Magnetic moments of Li3CoNi4O8 (C2/m)

The starting structure is Materials Project mp-756787.

Method
VASP relaxed the atoms and the lattice in PBE+U, with PBE PAW potentials (Li_sv, O, Co, Ni_pv), a 520 eV cutoff, Gaussian smearing of 0.05 eV, U = 3.32 eV on Co d, U = 6.2 eV on Ni d and 5×5×5 k-points along the computed cell's own vectors. r2SCAN was run once at that geometry, with no U, from the same starting spins. The spins are collinear and spin–orbit coupling is left out, so no moment has an orbital part. An atom's moment is the part within a sphere round it, so the atoms' moments needn't add up to the cell's. In a test, such moments on V to Ni lay typically 0.2 to 0.4 μB from measured ordered moments. In a test, a search of spin orders like the one below ended with antiparallel spins for three in four known antiferromagnets, and with parallel ones for seven in eight ferromagnets.

Computing times, on virtual CPUs of a shared Intel Xeon server
Method | k-points | Work | Runs | Total CPU time
PBE+U (VASP) | 5×5×5 | 1 cell of 16 atoms, relaxed | 19 | 9.8 h
r2SCAN (VASP) | 5×5×5 | 1 cell of 16 atoms, fixed geometry | 1 | 77 min
A total includes any relaxation, mostly from another method's geometry, and further runs for band edges, spin states, other properties or references, whose cells and meshes can differ.

In a metal, r2SCAN tends to overstate moments. The PBE+U formation energy is against the pure elements, each relaxed by the same method but with no U on Co or Ni. It includes the fitted corrections of Wang et al. (2021) that the Materials Project uses: −0.687 eV for each O, −1.638 eV for each Co and −2.541 eV for each Ni. In a test on known compounds, such values lay typically 0.05 eV per atom from measured enthalpies, and over 0.18 in one case of ten. It doesn't show whether the crystal is stable against other compounds.

Structure
The crystal is monoclinic (C2/m). Its 16-atom cell in POSCAR format:
Li3CoNi4O8
1.0
5.0624 -2.9022 -0.0054
5.0624 2.9022 -0.0054
-3.323 0 4.7599
Li O Co Ni
3 8 1 4
Direct
0 0.5 0.5
0 0 0.5
0.5 0 0.5
0.7363 0.2624 0.7625
0.2637 0.7376 0.2375
0.7306 0.7306 0.2193
0.2694 0.2694 0.7807
0.7502 0.7502 0.7675
0.2498 0.2498 0.2325
0.2624 0.7363 0.7625
0.7376 0.2637 0.2375
0.5 0.5 0
0.5 0 0
0 0 0
0.5 0.5 0.5
0 0.5 0

Spin moments in μB, in the same order of atoms:
PBE+U: 0.00 0.00 0.00 0.03 0.03 −0.10 −0.10 −0.10 −0.10 0.03 0.03 −0.21 1.56 1.71 1.71 1.56
r2SCAN: 0.00 0.00 0.00 0.12 0.12 −0.01 −0.01 0.04 0.04 0.12 0.12 −0.22 1.26 1.53 1.53 1.26

Results
Property | Method and value
Net spin moment of the 16-atom cell | PBE+U gives 6.00 μB, r2SCAN gives 6.00 μB
Formation energy | PBE+U gives −1.508 eV/atom
Volume | PBE+U gives 8.74 Å³ per atom

In PBE+U the state given has antiparallel spins that don't cancel, and no gap or one of under 0.1 eV. Its spins started with sizes of 0.6 μB on Co and 1 μB on Ni. The crystal was first relaxed from a start with parallel spins, and two other patterns of signs were then tried at that geometry. The first state is the one given. The nearest other had antiparallel spins that don't cancel, with a net moment of 0.81 μB for this cell, and lay 3 meV per atom of Ni above it. So small a difference leaves the true order open. The same was done from high starting moments on Co and Ni, which ended 21 meV per atom higher, with up to 2.3 μB on Co or Ni. The relaxation kept the symmetry of the atoms and their starting spins. Any distortions of under 0.02 Å were then averaged out.